Computed properties of PdNi6Ag2In3 (P3m1)

This crystal was modelled from PdNi6Cu2In3 (P3m1; itself made from Ni2In by substitution) by replacing Cu by Ag.

How was it computed?
We optimised the atoms and lattice with plane-wave PBEsol in VASP, keeping the symmetry. We then ran r2SCAN (VASP) on the result. For comparison we relaxed it with the machine-learned potential PET-OMat-S.

Computing times, on virtual CPUs of a shared Intel Xeon server
Method | k-points | One run
PBEsol (VASP) | 9×9×3 | 2.3 min on 4 CPUs
r2SCAN (VASP) | 9×9×3 | 13 min on 2 CPUs
MS1 (VASP) | 9×9×3 | 18 min on 2 CPUs
PET-OMat-S | n/a | under 1 s on 1 CPU
One run is the wall time to compute the 12-atom cell from scratch, at fixed geometry with those k-points, plus any analysis of its bands, orbitals and charges, which differs between methods.

A machine-learned potential finds that this structure, once disturbed, distorts and gains at least 43 meV per atom. The properties listed below are for a state with no moment on Ni. The density of states is a broadened average over interpolated bands, and can be 20% or more from the value at the Fermi level itself.

Where are the atoms?
data_PdNi6Ag2In3
_symmetry_space_group_name_H-M 'P3m1'
_symmetry_Int_Tables_number 156
_cell_length_a 4.251
_cell_length_b 4.251
_cell_length_c 10.845
_cell_angle_alpha 90
_cell_angle_beta 90
_cell_angle_gamma 120
loop_
_atom_site_label
_atom_site_fract_x
_atom_site_fract_y
_atom_site_fract_z
Ni1 0.3333 0.6667 0.2418
Ni2 0.3333 0.6667 0.0185
Ni3 0 0 0.325
Ni4 0.6667 0.3333 0.1704
Ni5 0.3333 0.6667 0.7506
Ni6 0.3333 0.6667 0.48
Ag1 0 0 0.8325
Ag2 0.6667 0.3333 0.6787
Pd1 0 0 0.0952
In1 0.6667 0.3333 0.3953
In2 0 0 0.5715
In3 0.6667 0.3333 0.9404

What is known of its stability?
At 0 K, PET-OMat-S finds it unstable against strain. In PBEsol it is unstable against its elements.

What does the calculation predict?
Formation energy (eV/atom): PBEsol gives 0.029, PET-OMat-S gives 0.053
Volume per atom (Å³): PBEsol gives 14.14, PET-OMat-S gives 14.80
Density of states within 0.4 eV of E_F (states/eV per atom): PBEsol gives 0.86, r2SCAN gives 0.77

It has no band gap in PBEsol, and the states at the Fermi level are mainly Ni d.